Computed properties of Cu5ZnSe (P4/mmm)

This crystal was derived from Ni5ZnSe (P4/mmm) by replacing Ni by Cu.

How was it computed?
Structure relaxed by r2SCAN in our DFT code. Relaxed separately: the hybrid HSE06 (our DFT code) and PBEsol (our DFT code).

Computing times, on virtual CPUs of a shared AMD EPYC server
Method | k-points | One run
r2SCAN (our DFT code) | 11×11×6 | 64 s on 1 CPU
PBEsol (our DFT code) | 11×11×6 | 40 s on 1 CPU
TM (VASP) | 11×11×6 | not given
r2SCAN+rVV10 (our DFT code) | 11×11×6 | 37 s on 1 CPU
HSEsol (our DFT code) | 9×9×5 | 41 s on 6 CPUs
HSE06 (our DFT code) | 9×9×5 | 40 s on 6 CPUs
One run is the wall time to compute the 7-atom cell from scratch, at fixed geometry with those k-points, plus any analysis of its bands, orbitals and charges, which differs between methods.

The resistivity is only the part that phonons cause in a perfect, ordered crystal, by the Boltzmann equation with harmonic phonons and no thermal expansion. In tests, half of 74 compounds measured 1.1 to 2 times r2SCAN's value, or 1.2 to 2.1 times PBEsol's, in part from their defects. A quarter measured more, carbides often several times as much, and a few about a third less than was computed. The mean over directions is the inverse of the mean conductivity, and is near a polycrystal's value. HSE06 tends to make a metal's bands too wide and its moments too large, so a GGA is often nearer to measurement. The density of states is a broadened average over interpolated bands, and can be 20% or more from the value at the Fermi level itself.

Where are the atoms?
data_Cu5ZnSe
_symmetry_space_group_name_H-M 'P4/mmm'
_symmetry_Int_Tables_number 123
_cell_length_a 3.662
_cell_length_b 3.662
_cell_length_c 7.115
_cell_angle_alpha 90
_cell_angle_beta 90
_cell_angle_gamma 90
loop_
_atom_site_label
_atom_site_fract_x
_atom_site_fract_y
_atom_site_fract_z
Cu1 0 0 0
Cu2 0 0.5 0.2512
Zn1 0.5 0.5 0
Se1 0 0 0.5

What is known of its stability?
At 0 K, r2SCAN finds no imaginary vibration in a supercell of 224 atoms.

What does the calculation predict?
Property | r2SCAN | HSE06 | PBEsol
Formation energy (eV/atom) | −0.019 | −0.062 | −0.003
Volume per atom (Å³) | 13.63 | 14.10 | 13.37
Resistivity from phonons at 300 K (mean over directions), in μΩ cm | 13.3 | n/a | 13.5
Bulk modulus (GPa) | n/a | n/a | 123
Density of states at E_F (states/eV per atom) | 0.32 | 0.24 | 0.36

It has no band gap in r2SCAN. It has none in HSEsol or HSE06 either.